Relaxed structures: In4P3Sb

In In4P3Sb, every In atom was replaced by Al or Ga. Each began in the structure of In4P3Sb, and the atoms and the lattice relaxed within its symmetry.

In4P3Sb (Amm2), relaxed in optPBE-vdW (VASP):
{"group": "Amm2", "cell": {"a": 4.347, "b": 8.717, "c": 12.33}, "sites": [["In", "2b", 0.5, 0, 0.0143], ["In", "2b", 0.5, 0, 0.4985], ["In", "4d", 0, 0.2369, 0.2441], ["P", "2a", 0, 0, 0.3745], ["P", "4e", 0.5, 0.2487, 0.6252], ["Sb", "2a", 0, 0, 0.8742]]}

In4P3Sb (Amm2), relaxed in r2SCAN+SOC (our DFT code):
{"group": "Amm2", "cell": {"a": 4.286, "b": 8.593, "c": 12.15}, "sites": [["In", "2b", 0.5, 0, 0.0143], ["In", "2b", 0.5, 0, 0.4985], ["In", "4d", 0, 0.2369, 0.244], ["P", "2a", 0, 0, 0.3747], ["P", "4e", 0.5, 0.2485, 0.6252], ["Sb", "2a", 0, 0, 0.8741]]}

In4P3Sb (Amm2), relaxed in LC-ωPBE (our DFT code):
{"group": "Amm2", "cell": {"a": 4.202, "b": 8.426, "c": 11.933}, "sites": [["In", "2b", 0.5, 0, 0.0139], ["In", "2b", 0.5, 0, 0.4985], ["In", "4d", 0, 0.2372, 0.2441], ["P", "2a", 0, 0, 0.3748], ["P", "4e", 0.5, 0.2482, 0.6252], ["Sb", "2a", 0, 0, 0.8743]]}

In4P3Sb (Amm2), relaxed in HSE06 (VASP):
{"group": "Amm2", "cell": {"a": 4.283, "b": 8.578, "c": 12.133}, "sites": [["In", "2b", 0.5, 0, 0.0138], ["In", "2b", 0.5, 0, 0.4986], ["In", "4d", 0, 0.2372, 0.244], ["P", "2a", 0, 0, 0.3747], ["P", "4e", 0.5, 0.2486, 0.6252], ["Sb", "2a", 0, 0, 0.8744]]}

Al4P3Sb (Amm2), relaxed in optPBE-vdW (VASP):
{"group": "Amm2", "cell": {"a": 4.026, "b": 8.067, "c": 11.4}, "sites": [["Al", "2b", 0.5, 0, 0.0161], ["Al", "2b", 0.5, 0, 0.4983], ["Al", "4d", 0, 0.2352, 0.2431], ["P", "2a", 0, 0, 0.3745], ["P", "4e", 0.5, 0.2487, 0.6253], ["Sb", "2a", 0, 0, 0.8742]]}

Al4P3Sb (Amm2), relaxed in LC-ωPBE (our DFT code):
{"group": "Amm2", "cell": {"a": 3.947, "b": 7.916, "c": 11.203}, "sites": [["Al", "2b", 0.5, 0, 0.0155], ["Al", "2b", 0.5, 0, 0.4983], ["Al", "4d", 0, 0.2357, 0.2435], ["P", "2a", 0, 0, 0.3747], ["P", "4e", 0.5, 0.2483, 0.6252], ["Sb", "2a", 0, 0, 0.8742]]}

Al4P3Sb (Amm2), relaxed in HSE06 (VASP):
{"group": "Amm2", "cell": {"a": 3.986, "b": 7.989, "c": 11.294}, "sites": [["Al", "2b", 0.5, 0, 0.0161], ["Al", "2b", 0.5, 0, 0.4982], ["Al", "4d", 0, 0.2353, 0.2432], ["P", "2a", 0, 0, 0.3745], ["P", "4e", 0.5, 0.2483, 0.6253], ["Sb", "2a", 0, 0, 0.8743]]}

Al4P3Sb (Amm2), relaxed in LDA (CP2K):
{"group": "Amm2", "cell": {"a": 3.956, "b": 7.922, "c": 11.188}, "sites": [["Al", "2b", 0.5, 0, 0.0155], ["Al", "2b", 0.5, 0, 0.4983], ["Al", "4d", 0, 0.2358, 0.2434], ["P", "2a", 0, 0, 0.3746], ["P", "4e", 0.5, 0.2483, 0.6253], ["Sb", "2a", 0, 0, 0.8743]]}

Ga4P3Sb (Amm2), relaxed in optPBE-vdW (VASP):
{"group": "Amm2", "cell": {"a": 4.031, "b": 8.083, "c": 11.434}, "sites": [["Ga", "2b", 0.5, 0, 0.0152], ["Ga", "2b", 0.5, 0, 0.4983], ["Ga", "4d", 0, 0.2363, 0.2438], ["P", "2a", 0, 0, 0.3738], ["P", "4e", 0.5, 0.2497, 0.1252], ["Sb", "2a", 0, 0, 0.8747]]}

Ga4P3Sb (Amm2), relaxed in r2SCAN+SOC (our DFT code):
{"group": "Amm2", "cell": {"a": 3.975, "b": 7.961, "c": 11.256}, "sites": [["Ga", "2b", 0.5, 0, 0.0149], ["Ga", "2b", 0.5, 0, 0.4984], ["Ga", "4d", 0, 0.2366, 0.2437], ["P", "2a", 0, 0, 0.3739], ["P", "4e", 0.5, 0.25, 0.6253], ["Sb", "2a", 0, 0, 0.8749]]}

Ga4P3Sb (Amm2), relaxed in LC-ωPBE (our DFT code):
{"group": "Amm2", "cell": {"a": 3.91, "b": 7.839, "c": 11.105}, "sites": [["Ga", "2b", 0.5, 0, 0.0148], ["Ga", "2b", 0.5, 0, 0.4984], ["Ga", "4d", 0, 0.2367, 0.2437], ["P", "2a", 0, 0, 0.3741], ["P", "4e", 0.5, 0.2495, 0.6252], ["Sb", "2a", 0, 0, 0.8749]]}

Ga4P3Sb (Amm2), relaxed in LDA (CP2K):
{"group": "Amm2", "cell": {"a": 3.938, "b": 7.883, "c": 11.141}, "sites": [["Ga", "2b", 0.5, 0, 0.0149], ["Ga", "2b", 0.5, 0, 0.4983], ["Ga", "4d", 0, 0.2368, 0.2437], ["P", "2a", 0, 0, 0.3739], ["P", "4e", 0.5, 0.2496, 0.6252], ["Sb", "2a", 0, 0, 0.875]]}

Ga4P3Sb (Amm2), held on the lattice of In4P3Sb, relaxed in optPBE-vdW (VASP):
{"group": "Amm2", "cell": {"a": 4.346, "b": 8.716, "c": 12.329}, "sites": [["Ga", "2b", 0.5, 0, 0.0141], ["Ga", "2b", 0.5, 0, 0.4971], ["Ga", "4d", 0, 0.2369, 0.2448], ["P", "2a", 0, 0, 0.3717], ["P", "4e", 0.5, 0.2445, 0.1257], ["Sb", "2a", 0, 0, 0.8761]]}

Ga4P3Sb (Amm2), held on the lattice of In4P3Sb, relaxed in LC-ωPBE (our DFT code):
{"group": "Amm2", "cell": {"a": 4.203, "b": 8.421, "c": 11.941}, "sites": [["Ga", "2b", 0.5, 0, 0.0121], ["Ga", "2b", 0.5, 0, 0.4979], ["Ga", "4d", 0, 0.2388, 0.2448], ["P", "2a", 0, 0, 0.3727], ["P", "4e", 0.5, 0.2465, 0.1255], ["Sb", "2a", 0, 0, 0.8767]]}

Ga4P3Sb (Amm2), held on the lattice of In4P3Sb, relaxed in HSE06 (VASP):
{"group": "Amm2", "cell": {"a": 4.282, "b": 8.577, "c": 12.13}, "sites": [["Ga", "2b", 0.5, 0, 0.0137], ["Ga", "2b", 0.5, 0, 0.4973], ["Ga", "4d", 0, 0.2374, 0.2447], ["P", "2a", 0, 0, 0.3721], ["P", "4e", 0.5, 0.2455, 0.1256], ["Sb", "2a", 0, 0, 0.8762]]}

Ga4P3Sb (Amm2), held on the lattice of In4P3Sb, relaxed in LDA (CP2K):
{"group": "Amm2", "cell": {"a": 4.236, "b": 8.493, "c": 12.005}, "sites": [["Ga", "2b", 0.5, 0, 0.0137], ["Ga", "2b", 0.5, 0, 0.4975], ["Ga", "4d", 0, 0.2371, 0.2448], ["P", "2a", 0, 0, 0.3721], ["P", "4e", 0.5, 0.2452, 0.1256], ["Sb", "2a", 0, 0, 0.8759]]}
